Relaxed structures: Sr2InSi

In Sr2InSi, every In atom was replaced by Zn, Ga or Cd. Each began in the structure of Sr2InSi, and the atoms and the lattice relaxed within its symmetry.

Sr2InSi (Amm2), relaxed in LDA (VASP):
{"group": "Amm2", "cell": {"a": 4.341, "b": 4.679, "c": 11.765}, "sites": [["In", "2a", 0, 0, 0.2962], ["Si", "2b", 0.5, 0, 0.4337], ["Sr", "2a", 0, 0, 0.0009], ["Sr", "2b", 0.5, 0, 0.7178]]}

Sr2InSi (Amm2), relaxed in MS2 (GPAW):
{"group": "Amm2", "cell": {"a": 4.412, "b": 4.798, "c": 12.005}, "sites": [["In", "2a", 0, 0, 0.297], ["Si", "2b", 0.5, 0, 0.433], ["Sr", "2a", 0, 0, 0], ["Sr", "2b", 0.5, 0, 0.7185]]}

Sr2InSi (Amm2), relaxed in HSE06 (our DFT code):
{"group": "Amm2", "cell": {"a": 4.426, "b": 4.82, "c": 12.049}, "sites": [["In", "2a", 0, 0, 0.2977], ["Si", "2b", 0.5, 0, 0.4329], ["Sr", "2a", 0, 0, 0.0002], ["Sr", "2b", 0.5, 0, 0.7177]]}

Sr2InSi (Amm2), relaxed in HSEsol (our DFT code):
{"group": "Amm2", "cell": {"a": 4.385, "b": 4.76, "c": 11.935}, "sites": [["In", "2a", 0, 0, 0.2976], ["Si", "2b", 0.5, 0, 0.4326], ["Sr", "2a", 0, 0, 0.0005], ["Sr", "2b", 0.5, 0, 0.7178]]}

Sr2ZnSi (Amm2), relaxed in PBEsol (our DFT code):
{"group": "Amm2", "cell": {"a": 4.288, "b": 4.606, "c": 11.597}, "sites": [["Si", "2b", 0.5, 0, 0.4218], ["Sr", "2a", 0, 0, 0.0004], ["Sr", "2b", 0.5, 0, 0.7171], ["Zn", "2a", 0, 0, 0.3093]]}

Sr2ZnSi (Amm2), relaxed in LDA (VASP):
{"group": "Amm2", "cell": {"a": 4.242, "b": 4.554, "c": 11.424}, "sites": [["Si", "2b", 0.5, 0, 0.4221], ["Sr", "2a", 0, 0, 0.0011], ["Sr", "2b", 0.5, 0, 0.7167], ["Zn", "2a", 0, 0, 0.3088]]}

Sr2ZnSi (Amm2), relaxed in MS2 (GPAW):
{"group": "Amm2", "cell": {"a": 4.33, "b": 4.652, "c": 11.751}, "sites": [["Si", "2b", 0.5, 0, 0.4218], ["Sr", "2a", 0, 0, 0.9994], ["Sr", "2b", 0.5, 0, 0.7186], ["Zn", "2a", 0, 0, 0.3088]]}

Sr2ZnSi (Amm2), relaxed in HSE06 (our DFT code):
{"group": "Amm2", "cell": {"a": 4.354, "b": 4.669, "c": 11.893}, "sites": [["Si", "2b", 0.5, 0, 0.4216], ["Sr", "2a", 0, 0, 0.9995], ["Sr", "2b", 0.5, 0, 0.7173], ["Zn", "2a", 0, 0, 0.3102]]}

Sr2ZnSi (Amm2), relaxed in HSEsol (our DFT code):
{"group": "Amm2", "cell": {"a": 4.309, "b": 4.616, "c": 11.755}, "sites": [["Si", "2b", 0.5, 0, 0.4214], ["Sr", "2a", 0, 0, 0.9998], ["Sr", "2b", 0.5, 0, 0.717], ["Zn", "2a", 0, 0, 0.3103]]}

Sr2GaSi (Amm2), relaxed in r2SCAN (our DFT code):
{"group": "Amm2", "cell": {"a": 4.229, "b": 4.714, "c": 11.804}, "sites": [["Ga", "2a", 0, 0, 0.3008], ["Si", "2b", 0.5, 0, 0.4256], ["Sr", "2a", 0, 0, 0.0012], ["Sr", "2b", 0.5, 0, 0.7211]]}

Sr2GaSi (Amm2), relaxed in PBEsol (our DFT code):
{"group": "Amm2", "cell": {"a": 4.188, "b": 4.648, "c": 11.693}, "sites": [["Ga", "2a", 0, 0, 0.3004], ["Si", "2b", 0.5, 0, 0.4261], ["Sr", "2a", 0, 0, 0.0018], ["Sr", "2b", 0.5, 0, 0.7204]]}

Sr2GaSi (Amm2), relaxed in LDA (VASP):
{"group": "Amm2", "cell": {"a": 4.143, "b": 4.594, "c": 11.56}, "sites": [["Ga", "2a", 0, 0, 0.3002], ["Si", "2b", 0.5, 0, 0.426], ["Sr", "2a", 0, 0, 0.0024], ["Sr", "2b", 0.5, 0, 0.72]]}

Sr2GaSi (Amm2), relaxed in MS2 (GPAW):
{"group": "Amm2", "cell": {"a": 4.234, "b": 4.704, "c": 11.803}, "sites": [["Ga", "2a", 0, 0, 0.2999], ["Si", "2b", 0.5, 0, 0.4265], ["Sr", "2a", 0, 0, 0.0009], ["Sr", "2b", 0.5, 0, 0.7212]]}

Sr2GaSi (Amm2), relaxed in HSE06 (our DFT code):
{"group": "Amm2", "cell": {"a": 4.232, "b": 4.724, "c": 11.837}, "sites": [["Ga", "2a", 0, 0, 0.3011], ["Si", "2b", 0.5, 0, 0.4257], ["Sr", "2a", 0, 0, 0.0012], ["Sr", "2b", 0.5, 0, 0.7205]]}

Sr2GaSi (Amm2), relaxed in HSEsol (our DFT code):
{"group": "Amm2", "cell": {"a": 4.191, "b": 4.671, "c": 11.728}, "sites": [["Ga", "2a", 0, 0, 0.3011], ["Si", "2b", 0.5, 0, 0.4255], ["Sr", "2a", 0, 0, 0.0016], ["Sr", "2b", 0.5, 0, 0.7204]]}

Sr2CdSi (Amm2), relaxed in LDA (VASP):
{"group": "Amm2", "cell": {"a": 4.447, "b": 4.606, "c": 11.541}, "sites": [["Cd", "2a", 0, 0, 0.3014], ["Si", "2b", 0.5, 0, 0.4296], ["Sr", "2a", 0, 0, 0.0011], ["Sr", "2b", 0.5, 0, 0.7165]]}

Sr2CdSi (Amm2), relaxed in MS2 (GPAW):
{"group": "Amm2", "cell": {"a": 4.536, "b": 4.714, "c": 11.838}, "sites": [["Cd", "2a", 0, 0, 0.3014], ["Si", "2b", 0.5, 0, 0.4291], ["Sr", "2a", 0, 0, 0], ["Sr", "2b", 0.5, 0, 0.7181]]}

Sr2CdSi (Amm2), relaxed in HSE06 (our DFT code):
{"group": "Amm2", "cell": {"a": 4.553, "b": 4.743, "c": 11.944}, "sites": [["Cd", "2a", 0, 0, 0.3033], ["Si", "2b", 0.5, 0, 0.4285], ["Sr", "2a", 0, 0, 0.0001], ["Sr", "2b", 0.5, 0, 0.7167]]}

Sr2CdSi (Amm2), relaxed in HSEsol (our DFT code):
{"group": "Amm2", "cell": {"a": 4.505, "b": 4.687, "c": 11.804}, "sites": [["Cd", "2a", 0, 0, 0.3034], ["Si", "2b", 0.5, 0, 0.4281], ["Sr", "2a", 0, 0, 0.0004], ["Sr", "2b", 0.5, 0, 0.7167]]}

Sr2CdSi (Amm2), held on the lattice of Sr2InSi, relaxed in r2SCAN (our DFT code):
{"group": "Amm2", "cell": {"a": 4.433, "b": 4.813, "c": 12.023}, "sites": [["Cd", "2a", 0, 0, 0.303], ["Si", "2b", 0.5, 0, 0.4303], ["Sr", "2a", 0, 0, 0.9992], ["Sr", "2b", 0.5, 0, 0.7161]]}

Sr2CdSi (Amm2), held on the lattice of Sr2InSi, relaxed in PBEsol (our DFT code):
{"group": "Amm2", "cell": {"a": 4.384, "b": 4.741, "c": 11.899}, "sites": [["Cd", "2a", 0, 0, 0.3024], ["Si", "2b", 0.5, 0, 0.4308], ["Sr", "2a", 0, 0, 0.9999], ["Sr", "2b", 0.5, 0, 0.7155]]}

Sr2CdSi (Amm2), held on the lattice of Sr2InSi, relaxed in LDA (VASP):
{"group": "Amm2", "cell": {"a": 4.341, "b": 4.679, "c": 11.765}, "sites": [["Cd", "2a", 0, 0, 0.3015], ["Si", "2b", 0.5, 0, 0.4313], ["Sr", "2a", 0, 0, 0.0004], ["Sr", "2b", 0.5, 0, 0.7154]]}

Sr2CdSi (Amm2), held on the lattice of Sr2InSi, relaxed in MS2 (GPAW):
{"group": "Amm2", "cell": {"a": 4.412, "b": 4.797, "c": 12.005}, "sites": [["Cd", "2a", 0, 0, 0.3015], ["Si", "2b", 0.5, 0, 0.4309], ["Sr", "2a", 0, 0, 0.9993], ["Sr", "2b", 0.5, 0, 0.7169]]}

Sr2CdSi (Amm2), held on the lattice of Sr2InSi, relaxed in HSE06 (our DFT code):
{"group": "Amm2", "cell": {"a": 4.427, "b": 4.819, "c": 12.049}, "sites": [["Cd", "2a", 0, 0, 0.3042], ["Si", "2b", 0.5, 0, 0.4298], ["Sr", "2a", 0, 0, 0.9996], ["Sr", "2b", 0.5, 0, 0.715]]}

Sr2CdSi (Amm2), held on the lattice of Sr2InSi, relaxed in HSEsol (our DFT code):
{"group": "Amm2", "cell": {"a": 4.385, "b": 4.758, "c": 11.937}, "sites": [["Cd", "2a", 0, 0, 0.3042], ["Si", "2b", 0.5, 0, 0.4292], ["Sr", "2a", 0, 0, 0.9998], ["Sr", "2b", 0.5, 0, 0.7153]]}
